Relaxed structures: Ge15C

One point defect at a time was put into Ge15C: Ge vacancy (site 11 of 15); F interstitial. The perfect cell has 32 atoms. Its lattice was held, and the atoms relaxed.

Ge15C (P1), relaxed in r2SCAN:
32
Lattice="0 -7.8483 0 8.5358 -1.9621 -0.0025 0.4463 1.9621 10.1741" pbc="T T T"
Ge 0.023 -3.924 0.105
Ge 0.023 0 0.105
Ge 1.409 -5.886 0.651
Ge 1.409 -1.962 0.651
Ge 5.236 -7.848 1.323
Ge 5.236 -3.924 1.323
Ge 6.632 -5.886 1.605
Ge 6.632 -1.962 1.605
C 2.182 -5.887 2.541
C 2.182 -1.962 2.541
Ge 3.259 -7.848 2.808
Ge 3.259 -3.924 2.808
Ge 7.768 -5.886 3.727
Ge 7.768 -1.962 3.727
Ge 0.677 -5.886 3.899
Ge 0.677 -1.962 3.899
Ge 4.464 -7.849 5.01
Ge 4.464 -3.924 5.01
Ge 5.903 -5.886 5.314
Ge 5.903 -1.962 5.314
Ge 1.409 -5.886 6.252
Ge 1.409 -1.962 6.252
Ge 2.735 -3.924 6.73
Ge 2.735 0 6.73
Ge 6.762 -5.886 7.614
Ge 6.762 -1.962 7.614
Ge 8.172 -7.848 7.932
Ge 8.172 -3.924 7.932
Ge 3.548 -3.924 9.02
Ge 3.548 0 9.02
Ge 4.941 -5.886 9.214
Ge 4.941 -1.962 9.214

Ge15C (P1), relaxed in PBEsol:
32
Lattice="0 -7.84 0 8.5287 -1.96 -0.0048 0.4431 1.96 10.1691" pbc="T T T"
Ge 0.023 -3.92 0.108
Ge 0.023 0 0.108
Ge 1.409 -5.88 0.666
Ge 1.409 -1.96 0.666
Ge 5.216 -7.84 1.334
Ge 5.216 -3.92 1.334
Ge 6.618 -5.88 1.602
Ge 6.618 -1.96 1.602
C 2.191 -5.88 2.543
C 2.191 -1.96 2.543
Ge 3.227 -7.84 2.803
Ge 3.227 -3.92 2.803
Ge 7.769 -5.879 3.72
Ge 7.769 -1.959 3.72
Ge 0.686 -5.879 3.888
Ge 0.686 -1.959 3.888
Ge 4.456 -7.84 4.993
Ge 4.456 -3.92 4.993
Ge 5.9 -5.88 5.302
Ge 5.9 -1.96 5.302
Ge 1.41 -5.88 6.24
Ge 1.41 -1.96 6.24
Ge 2.74 -3.92 6.729
Ge 2.74 0 6.729
Ge 6.755 -5.88 7.605
Ge 6.755 -1.96 7.605
Ge 8.172 -7.84 7.924
Ge 8.172 -3.92 7.924
Ge 3.535 -3.92 9.024
Ge 3.535 0 9.024
Ge 4.938 -5.88 9.21
Ge 4.938 -1.96 9.21

A neutral F interstitial in Ge15C (P1), 32-atom cell, relaxed in r2SCAN:
33
Lattice="0 -7.8483 0 8.5358 -1.9621 -0.0025 0.4463 1.9621 10.1741" pbc="T T T"
Ge 0.037 -3.924 0.104
Ge 0.029 -0.001 0.087
Ge 1.412 -5.894 0.658
Ge 1.419 -1.955 0.651
Ge 5.25 -7.853 1.335
Ge 5.239 -3.921 1.331
Ge 6.645 -5.878 1.595
Ge 6.654 -1.97 1.599
C 2.198 -5.885 2.524
C 2.199 -1.962 2.526
Ge 3.264 -7.844 2.806
Ge 3.275 -3.929 2.822
Ge 7.778 -5.876 3.719
Ge 7.777 -1.973 3.725
Ge 0.697 -5.887 3.892
Ge 0.692 -1.961 3.872
Ge 4.437 -7.852 4.999
Ge 4.471 -3.923 5.005
Ge 5.917 -5.906 5.313
Ge 5.919 -1.944 5.315
F 7.253 -7.844 5.611
Ge 1.412 -5.883 6.262
Ge 1.39 -1.967 6.251
Ge 2.749 -3.92 6.717
Ge 2.731 -0.003 6.727
Ge 6.75 -5.873 7.629
Ge 6.755 -1.976 7.63
Ge 8.162 -7.846 7.921
Ge 8.168 -3.926 7.953
Ge 3.529 -3.922 9.018
Ge 3.555 -0.003 9.016
Ge 4.939 -5.873 9.227
Ge 4.942 -1.974 9.226

A neutral F interstitial in Ge15C (P1), 32-atom cell, relaxed in PBEsol:
33
Lattice="0 -7.84 0 8.5287 -1.96 -0.0048 0.4431 1.96 10.1691" pbc="T T T"
Ge 0.039 -3.919 0.108
Ge 0.027 -0.002 0.084
Ge 1.408 -5.889 0.671
Ge 1.418 -1.951 0.664
Ge 5.234 -7.845 1.344
Ge 5.22 -3.916 1.342
Ge 6.632 -5.871 1.593
Ge 6.642 -1.969 1.597
C 2.206 -5.879 2.523
C 2.207 -1.96 2.527
Ge 3.238 -7.837 2.801
Ge 3.248 -3.924 2.819
Ge 7.78 -5.872 3.713
Ge 7.778 -1.969 3.72
Ge 0.708 -5.881 3.881
Ge 0.7 -1.959 3.861
Ge 4.431 -7.844 4.986
Ge 4.469 -3.919 4.99
Ge 5.915 -5.903 5.302
Ge 5.917 -1.939 5.305
F 7.252 -7.835 5.608
Ge 1.389 -1.965 6.239
Ge 1.412 -5.875 6.25
Ge 2.753 -3.915 6.713
Ge 2.733 -0.003 6.727
Ge 6.742 -5.865 7.622
Ge 6.746 -1.976 7.623
Ge 8.155 -7.837 7.906
Ge 8.168 -3.922 7.946
Ge 3.512 -3.918 9.02
Ge 3.544 -0.003 9.021
Ge 4.932 -5.865 9.224
Ge 4.935 -1.974 9.222
